Relaxed structures: CrI3

Sheets with different numbers of (0001) layers were taken from layered CrI3, stacked as in the bulk. Each sheet stands free in vacuum, and its atoms and in-plane lattice relaxed.

CrI3 (P3112), spin-polarized, relaxed in PBE+D3(BJ):
{"group": "P3_112", "cell": {"a": 6.815, "c": 19.642}, "sites": [["Cr", "3a", 0.2135, 0.1068, 0], ["Cr", "3a", 0.2266, 0.4532, "2/3"], ["I", "6c", 0.2101, 0.4399, 0.4124], ["I", "6c", 0.2109, 0.0911, 0.2544], ["I", "6c", 0.5303, 0.09, 0.9202]]}

A sheet of CrI3 (P3112), 1 layer, spin-polarized, relaxed in PBE+D3(BJ):
8
Lattice="6.8351 0 0 -3.4175 5.9194 0 0 0 16.1361" pbc="T T F"
I 1.12 0.74 6.504
I 4.537 2.501 6.504
I 1.303 4.58 6.504
Cr 5.738 0.634 8.068
Cr 2.32 2.607 8.068
I 3.521 0.74 9.632
I 0.103 2.501 9.632
I 3.337 4.58 9.632

A sheet of CrI3 (P3112), 2 layers, spin-polarized, relaxed in PBE+D3(BJ):
16
Lattice="6.8254 -0.0005 0 -3.4132 5.9118 0 0 0 22.6842" pbc="T T F"
I 1.118 0.739 6.492
I 4.532 2.5 6.497
I 1.298 4.574 6.497
Cr 5.73 0.631 8.059
Cr 2.317 2.602 8.059
I 3.511 0.728 9.611
I 0.101 2.5 9.629
I 3.343 4.572 9.611
I 5.631 0.609 13.074
I 2.386 2.677 13.074
I -1.198 4.75 13.056
Cr 3.412 0.706 14.625
Cr 3.412 4.647 14.625
I 1.199 0.599 16.192
I 4.431 2.675 16.188
I 1.197 4.749 16.188
